Cs2Sr2STe2 (C2/m)

This crystal was derived from Cs2Pb2STe2 (C2/m) by replacing Pb by Sr.

We optimised the atoms and lattice with plane-wave r2SCAN in VASP, keeping the symmetry. For comparison we relaxed it with the hybrid HSE06 (VASP) and PBEsol (VASP).

Computing times, on virtual CPUs of a shared Intel Xeon server
Method | k-points | One run
r2SCAN (VASP) | 5×5×3 | not given
r2SCAN (GPAW) | 5×5×3 | 8.6 min on 4 CPUs
PBEsol (VASP) | 5×5×3 | not given
HSE06 (VASP) | 3×3×2 | not given
CAM-B3LYP (VASP) | 3×3×2 | not given
One run is the wall time to compute the 7-atom cell from scratch, at fixed geometry with those k-points, plus any analysis of its bands, orbitals and charges, which differs between methods. Semilocal runs correct the energies, forces and stresses of HSE06 (VASP) for a coarse k-mesh, and a single run's time leaves them out.

Spin-orbit coupling is left out of the properties listed below, though the crystal holds Te. The formation energy's elemental references include the S8 molecule. The HSE06 k-mesh is coarse, which can put its gap about 0.05 eV off.

Property | r2SCAN | HSE06 | PBEsol
Band gap (eV) | 2.91 | 3.21 | 2.37
Formation energy (eV/atom) | −1.659 | −1.554 | −1.396
Volume per atom (Å³) | 46.99 | 47.39 | 44.65
Harmonic-mean electron mass (m_e) | 0.318 | 0.307 | 0.292
Harmonic-mean hole mass (m_e) | 2.37 | 2.42 | n/a

In r2SCAN the gap is indirect; the valence edge is mainly Te p and S p. AK13 in the program VASP disagrees on the harmonic-mean electron mass, giving 2.186 m_e. CAM-B3LYP typically makes a semiconductor's gap 2.5 eV too wide. The hybrid CAM-B3LYP in the program VASP disagrees on the band gap, giving 5.80 eV.

At 0 K, the machine-learned potential MACE-MPA-0+D3(BJ) finds no imaginary vibration in a supercell of 28 atoms.

The crystal is monoclinic (C2/m). Its primitive cell in POSCAR format:
Cs2Sr2STe2
1.0
8.3677 -2.5801 0.1242
8.3677 2.5801 0.1242
-4.7963 0 7.547
S Te Cs Sr
1 2 2 2
Direct
0 0 0
0.1806 0.1806 0.7196
0.8194 0.8194 0.2804
0.4582 0.4582 0.6847
0.5418 0.5418 0.3153
0.1873 0.1873 0.0949
0.8127 0.8127 0.9051